Magnetic moments of Er2NiAl6Si4 (R-3m)

The starting structure is that of Tb2PtAl6Si4 (R-3m), with Tb replaced by Er, and Pt replaced by Ni.

Method
VASP relaxed the atoms and the lattice in PBE, with PBE PAW potentials (Al, Si, Ni_pv, Er_3), a 520 eV cutoff, Gaussian smearing of 0.1 eV and 7×7×7 k-points along the computed cell's own vectors. The spins are collinear and spin–orbit coupling is left out, so no moment has an orbital part. An atom's moment is the part within a sphere round it, so the atoms' moments needn't add up to the cell's.

Computing times, on virtual CPUs of a shared server
Method | k-points | Work | Runs | Total CPU time
PBE (VASP) | 7×7×7 | 1 cell of 13 atoms, relaxed | 8 | 13 h
A total includes any relaxation, mostly from another method's geometry, and further runs for band edges, spin states, other properties or references, whose cells and meshes can differ.

The 4f electrons of Er are frozen in the core, as in Er³⁺, so no computed moment includes theirs. By Hund's rules the free ion has 9 μB, from spin and orbit together, and a crystal's field can lower that. The PBE formation energy is against the pure elements, each relaxed by the same method, and has no fitted corrections. In a test on known compounds, such values lay typically 0.05 eV per atom from measured enthalpies, and over 0.18 in one case of ten. It doesn't show whether the crystal is stable against other compounds.

Structure
The crystal is trigonal, R-3m (No. 166, hexagonal axes), with a = 4.104 Å, c = 50.132 Å. These and the sites are of the conventional cell, and the computed one has 13 atoms.

Element | Site | Position | Spin moment in PBE, without the 4f electrons of Er (μB)
Al | 6c | 0, 0, 0.0480 | 0.00
Al | 6c | 0, 0, 0.1851 | 0.00
Al | 6c | 0, 0, 0.3197 | 0.00
Si | 6c | 0, 0, 0.2667 | 0.00
Si | 6c | 0, 0, 0.1341 | 0.00
Ni | 3a | 0, 0, 0 | 0.00
Er | 6c | 0, 0, 0.4329 | 0.00

Results
Property | Method and value
Net spin moment of the 13-atom cell, without the 4f electrons of Er | PBE gives 0.00 μB
Formation energy | PBE gives −0.409 eV/atom
Volume | PBE gives 18.75 Å³ per atom

In PBE the state given has no atom with a moment of 0.1 μB or more, and no gap or one of under 0.1 eV. Its spins started with sizes of 1.5 μB on Ni. The crystal was first relaxed from a start with parallel spins, and two other patterns of signs were then tried at that geometry. Both ended with much the same moments as the first. An order that wasn't tried may lie lower. The relaxation kept the symmetry of the atoms and their starting spins. Any distortions of under 0.02 Å were then averaged out.